Hf2TaS3Se3 (P3m1)

The starting structure is that of HfS2 (P-3m1), with 1/3 of the Hf replaced by Ta and 1/2 of the S replaced by Se in one ordered arrangement.

How was it computed?
Structure relaxed by PBE+D3(BJ) in the program GPAW.

Computing times, on virtual CPUs of a shared server
Method | k-points | One run
PBE+D3(BJ) (GPAW) | 10×10×2 | 2.9 min on 2 CPUs
r2SCAN+rVV10 (VASP) | 10×10×2 | not given
One run is the wall time to compute the 9-atom cell from scratch, at fixed geometry with those k-points, plus any analysis of its bands, orbitals and charges, which differs between methods.

The density of states is a broadened average over interpolated bands, and can be 20% or more from the value at the Fermi level itself. The formation energy's elemental references include the S8 molecule.

Where are the atoms?
data_Hf2TaS3Se3
_symmetry_space_group_name_H-M 'P3m1'
_symmetry_Int_Tables_number 156
_cell_length_a 3.57
_cell_length_b 3.57
_cell_length_c 17.757
_cell_angle_alpha 90
_cell_angle_beta 90
_cell_angle_gamma 120
loop_
_atom_site_label
_atom_site_fract_x
_atom_site_fract_y
_atom_site_fract_z
S1 0.6667 0.3333 0.5771
S2 0.3333 0.6667 0.4216
S3 0.6667 0.3333 0.9134
Se1 0.6667 0.3333 0.2499
Se2 0.3333 0.6667 0.0894
Se3 0.3333 0.6667 0.7529
Hf1 0 0 0.9951
Hf2 0 0 0.6589
Ta1 0 0 0.3418

What does the calculation predict?
Property | PBE+D3(BJ)
Formation energy (eV/atom) | −1.310
Volume per atom (Å³) | 21.78
Density of states at E_F (states/eV per atom) | 0.29

It has no band gap in PBE+D3(BJ).